Relaxed structures: CsLaCdTe3

In CsLaCdTe3, every Te atom was replaced by S or Se. Each began in the structure of CsLaCdTe3, and the atoms and the lattice relaxed within its symmetry.

CsLaCdSe3 (Cmcm), held on the lattice of CsLaCdTe3, relaxed in HSE06 (VASP) (doubtful: the result may have an error that comes from the set-up or the analysis):
{"group": "Cmcm", "cell": {"a": 4.688, "b": 17.22, "c": 12.261}, "sites": [["Cd", "4c", 0, 0.4729, 0.25], ["Cs", "4c", 0, 0.2445, 0.75], ["La", "4a", 0, 0, 0], ["Se", "4c", 0, 0.0579, 0.25], ["Se", "8f", 0, 0.3943, 0.0645]]}

CsLaCdSe3 (Cmcm), held on the lattice of CsLaCdTe3, relaxed in PBEsol (VASP) (doubtful: the result may have an error that comes from the set-up or the analysis):
{"group": "Cmcm", "cell": {"a": 4.614, "b": 16.695, "c": 12.03}, "sites": [["Cd", "4c", 0, 0.4729, 0.25], ["Cs", "4c", 0, 0.2447, 0.75], ["La", "4a", 0, 0, 0], ["Se", "4c", 0, 0.0612, 0.25], ["Se", "8f", 0, 0.3907, 0.0636]]}

CsLaCdSe3 (Cmcm), held on the lattice of CsLaCdTe3, relaxed in r2SCAN (VASP) (doubtful: the result may have an error that comes from the set-up or the analysis):
{"group": "Cmcm", "cell": {"a": 4.697, "b": 17.031, "c": 12.296}, "sites": [["Cd", "4c", 0, 0.4711, 0.25], ["Cs", "4c", 0, 0.2482, 0.75], ["La", "4a", 0, 0, 0], ["Se", "4c", 0, 0.0576, 0.25], ["Se", "8f", 0, 0.3925, 0.0641]]}
